Tetragonal Ca2CuZn4Ge3 from first principles

The starting structure is a calculated one from the Alexandria database (agm004509197).

Method
Structure relaxed by r2SCAN in our DFT code. Relaxed separately: the hybrid HSE06 (our DFT code), the machine-learned potential PET-OMAD-S and LDA (our DFT code).

Computing times, on virtual CPUs of a shared AMD EPYC server
Method | k-points | One run
r2SCAN (our DFT code) | 8×8×3 | 80 s on 1 CPU
r2SCAN (VASP) | 8×8×3 | not given
LDA (our DFT code) | 8×8×3 | 1.7 min on 1 CPU
MVS (VASP) | 8×8×3 | not given
r2SCAN+SOC (our DFT code) | 8×8×3 | 92 s on 2 CPUs
HSE06 (our DFT code) | 8×8×3 | 3.2 min on 6 CPUs
PET-OMAD-S | n/a | under 1 s on 1 CPU
One run is the wall time to compute the 10-atom cell from scratch, at fixed geometry with those k-points, plus any analysis of its bands, orbitals and charges, which differs between methods.

HSE06 tends to make a metal's bands too wide and its moments too large, so a GGA is often nearer to measurement. The density of states is a broadened average over interpolated bands, and can be 20% or more from the value at the Fermi level itself.

Structure
The crystal is tetragonal (P-4m2). Its primitive cell in extended XYZ format, in Å:
10
Lattice="4.127 0 0 0 4.127 0 0 0 10.7176" pbc="T T T"
Ca 0 2.064 2.651
Ca 2.064 0 8.067
Cu 0 0 0
Zn 2.064 2.064 5.359
Zn 0 0 5.359
Zn 0 2.064 9.314
Zn 2.064 0 1.403
Ge 2.064 2.064 0
Ge 0 2.064 6.867
Ge 2.064 0 3.851

Stability
At 0 K, PET-OMAD-S finds no imaginary vibration in a supercell of 40 atoms.

Properties
Property | r2SCAN | HSE06 | PET-OMAD-S | LDA
Formation energy (eV/atom) | −0.368 | −0.333 | −0.351 | −0.374
Volume per atom (Å³) | 18.25 | 18.80 | 17.84 | 17.15
Bulk modulus (GPa) | n/a | n/a | 69 | n/a
Density of states within 0.4 eV of E_F (states/eV per atom) | 0.25 | 0.22 | n/a | 0.25

It has no band gap in r2SCAN. It has none in HSE06 either.